Relaxed structures: LaY2Sc3O9

In LaY2Sc3O9, one Y atom in 4 (site 1 of 2) was replaced by Ca or Hf. All runs used one cell of 30 atoms, in which the atoms and the lattice relaxed.

LaY2Sc3O9 (P1), relaxed in r2SCAN (VASP):
30
Lattice="0.0002 -6.7699 -0.0008 6.8381 -1.6927 0.033 -1.4492 -3.384 8.3821" pbc="T T T"
O 4.194 -5.078 0.196
O 4.193 -1.693 0.196
Sc 2.439 -5.078 1.232
Sc 2.439 -1.693 1.232
La 6.054 -8.463 1.598
La 6.054 -5.079 1.598
O 1.504 -6.772 2.385
O 1.504 -3.387 2.385
O 3.762 -8.462 2.946
O 3.762 -5.078 2.947
O 6.178 -6.771 3.179
O 6.178 -3.386 3.179
Sc 1.106 -8.46 4.193
Sc 1.106 -5.075 4.193
Y 4.28 -6.769 4.329
Y 4.28 -3.385 4.33
O 1.952 -6.768 5.089
O 1.952 -3.383 5.089
O -0.369 -8.46 5.712
O -0.369 -5.075 5.713
O 4.091 -8.461 5.97
O 4.091 -5.076 5.97
Sc -0.805 -6.767 6.868
Sc -0.805 -3.382 6.869
Y 2.848 -10.154 7.199
Y 2.848 -6.769 7.199
O 0.75 -10.154 8.2
O 5.128 -10.155 8.216
O 0.75 -6.769 8.201
O 5.128 -6.77 8.217

LaY2Sc3O9 (started in P1), relaxed in PBEsol (VASP) (doubtful: it relaxed to a cell whose proportions differ from the given one's by over 8%):
{"group": "Cm", "cell": {"a": 13.544, "b": 3.37, "c": 8.449, "beta": 99.47}, "sites": [["La", "2a", 0.4628, 0.5, 0.1866], ["O", "2a", 0.0437, 0.5, 0.68], ["O", "2a", 0.1409, 0, 0.2846], ["O", "2a", 0.1579, 0, 0.9781], ["O", "2a", 0.2064, 0, 0.6063], ["O", "2a", 0.3086, 0.5, 0.0211], ["O", "2a", 0.3129, 0.5, 0.3492], ["O", "2a", 0.3736, 0.5, 0.7093], ["O", "2a", 0.4776, 0, 0.9764], ["O", "2a", 0.4922, 0, 0.3745], ["Sc", "2a", 0.0278, 0, 0.8181], ["Sc", "2a", 0.1344, 0.5, 0.4986], ["Sc", "2a", 0.1939, 0.5, 0.1462], ["Y", "2a", 0.2991, 0, 0.8569], ["Y", "2a", 0.3683, 0, 0.5142]]}

Ca substituting for Y (site 1 of 2) in LaY2Sc3O9 (P1), 1 in 4, spin-polarized, relaxed in r2SCAN (VASP):
30
Lattice="0.0008 -6.8365 0.0842 6.8319 -1.71 0.0011 -1.5126 -3.5214 8.4405" pbc="T T T"
O 4.211 -5.113 0.179
O 4.204 -1.689 0.15
Sc 2.449 -5.139 1.229
Sc 2.448 -1.652 1.172
La 5.977 -5.133 1.638
La 6.041 -8.541 1.687
O 1.515 -6.724 2.436
O 1.536 -3.282 2.405
O 3.778 -5.075 2.859
O 3.678 -8.693 2.955
O 6.17 -6.804 3.219
O 6.174 -3.403 3.186
Ca 4.145 -6.885 4.316
Sc 1.012 -5.301 4.337
Y 4.263 -3.484 4.34
Sc 1.038 -8.66 4.383
O 1.907 -3.549 5.042
O 1.835 -6.983 5.212
O -0.434 -8.682 5.859
O -0.341 -5.25 5.883
O 4.023 -5.192 6.022
O 4.039 -8.683 6.078
Sc -0.888 -3.533 6.931
Sc -0.873 -6.929 6.978
Y 2.851 -6.937 7.237
Y 2.816 -10.367 7.279
O 0.718 -10.335 8.307
O 0.678 -6.939 8.344
O 5.073 -6.935 8.296
O 5.077 -10.357 8.37

Ca substituting for Y (site 1 of 2) in LaY2Sc3O9 (P1), 1 in 4, spin-polarized, relaxed in PBEsol (VASP) (doubtful: it relaxed to a cell whose proportions differ from the given one's by over 8%):
30
Lattice="0.0005 -6.7919 0.0137 6.764 -1.6985 -0.0037 -1.4822 -3.4127 8.3392" pbc="T T T"
O 4.165 -1.699 0.136
O 4.16 -5.088 0.153
Sc 2.414 -5.077 1.181
Sc 2.429 -1.704 1.186
La 5.964 -8.489 1.596
La 5.953 -5.098 1.584
O 1.501 -6.839 2.385
O 1.472 -3.308 2.354
O 3.725 -8.571 2.834
O 3.671 -5.027 2.835
O 6.139 -6.786 3.129
O 6.086 -3.399 3.131
Sc 1.048 -8.511 4.196
Ca 4.15 -6.799 4.234
Sc 1.04 -5.121 4.253
Y 4.211 -3.408 4.284
O 1.897 -3.401 5.02
O 1.832 -6.832 5.065
O -0.419 -8.522 5.708
O -0.319 -5.101 5.777
O 4.008 -8.543 5.949
O 3.99 -5.075 5.938
Sc -0.84 -6.804 6.83
Sc -0.864 -3.415 6.837
Y 2.796 -10.205 7.142
Y 2.835 -6.81 7.105
O 0.698 -10.185 8.195
O 5.039 -10.204 8.205
O 0.714 -6.827 8.172
O 5.023 -6.811 8.16

Hf substituting for Y (site 1 of 2) in LaY2Sc3O9 (P1), 1 in 4, relaxed in r2SCAN (VASP) (doubtful: the result may have an error that comes from the set-up or the analysis):
30
Lattice="0.0003 -6.6459 0.004 6.8849 -1.6618 0.1118 -1.364 -3.3278 8.3606" pbc="T T T"
O 4.228 -4.995 0.247
O 4.189 -1.657 0.24
Sc 2.42 -1.662 1.229
Sc 2.464 -4.986 1.294
La 6.076 -8.278 1.661
La 6.095 -5.018 1.655
O 1.456 -6.606 2.439
O 1.483 -3.351 2.473
O 3.754 -8.219 3.015
O 3.781 -5.07 3.034
O 6.247 -3.327 3.228
O 6.06 -6.643 3.533
Sc 1.156 -8.335 4.147
Sc 1.154 -4.962 4.219
Hf 4.165 -6.656 4.273
Y 4.439 -3.324 4.424
O 2.163 -6.679 5.034
O 2.169 -3.288 5.088
O -0.257 -8.314 5.673
O 4.302 -8.148 5.865
O 4.276 -5.143 5.868
O 0.101 -4.992 5.927
Sc -0.723 -6.631 6.879
Sc -0.731 -3.349 6.878
Y 2.904 -9.978 7.219
Y 2.958 -6.654 7.209
O 5.141 -9.983 8.113
O 5.245 -6.647 8.226
O 0.816 -9.939 8.258
O 0.809 -6.689 8.268

Hf substituting for Y (site 1 of 2) in LaY2Sc3O9 (P1), 1 in 4, relaxed in PBEsol (VASP) (doubtful: it relaxed to a cell whose proportions differ from the given one's by over 8%):
30
Lattice="0.0004 -6.6124 0.0042 6.8267 -1.6535 0.1117 -1.3517 -3.3113 8.306" pbc="T T T"
O 4.155 -1.646 0.246
O 4.192 -4.97 0.252
Sc 2.401 -1.651 1.224
Sc 2.445 -4.961 1.287
La 6.046 -4.995 1.643
La 6.025 -8.234 1.65
O 1.452 -6.567 2.425
O 1.476 -3.34 2.459
O 3.727 -8.184 2.994
O 3.758 -5.04 3.012
O 6.202 -3.31 3.195
O 6.023 -6.611 3.492
Sc 1.151 -8.295 4.119
Sc 1.152 -4.936 4.182
Hf 4.138 -6.623 4.255
Y 4.41 -3.308 4.4
O 2.137 -6.647 5.007
O 2.146 -3.273 5.056
O -0.274 -8.273 5.624
O 4.252 -8.117 5.841
O 4.227 -5.109 5.842
O 0.077 -4.968 5.873
Sc -0.719 -6.597 6.832
Sc -0.725 -3.333 6.83
Y 2.89 -9.927 7.171
Y 2.931 -6.62 7.167
O 5.102 -9.933 8.074
O 0.812 -9.892 8.203
O 0.804 -6.651 8.214
O 5.193 -6.613 8.178
